Relaxed structures: WSnS4

In WSnS4 at 3 GPa, every W atom was replaced by V or Ta. Each began in the structure of WSnS4, and the atoms and the lattice relaxed at 3 GPa within its symmetry.

WSnS4 (Cmmm), at 3 GPa, relaxed in PBE (CP2K):
{"group": "Cmmm", "cell": {"a": 8.069, "b": 8.116, "c": 3.881}, "sites": [["S", "4g", 0.1782, 0.5, 0], ["S", "4j", 0, 0.2112, 0.5], ["Sn", "2a", 0, 0, 0], ["W", "2c", 0, 0.5, 0.5]]}

VSnS4 (Cmmm), at 3 GPa, spin-polarized, relaxed in PBE (CP2K):
{"group": "Cmmm", "cell": {"a": 8.076, "b": 8.094, "c": 3.762}, "sites": [["S", "4g", 0.1783, 0.5, 0], ["S", "4j", 0, 0.2106, 0.5], ["Sn", "2a", 0, 0, 0], ["V", "2c", 0, 0.5, 0.5]]}

TaSnS4 (Cmmm), at 3 GPa, relaxed in PBE (CP2K):
{"group": "Cmmm", "cell": {"a": 8.328, "b": 8.48, "c": 3.732}, "sites": [["S", "4h", 0.2108, 0, 0.5], ["S", "4i", 0, 0.3123, 0], ["Sn", "2a", 0, 0, 0], ["Ta", "2c", 0, 0.5, 0.5]]}
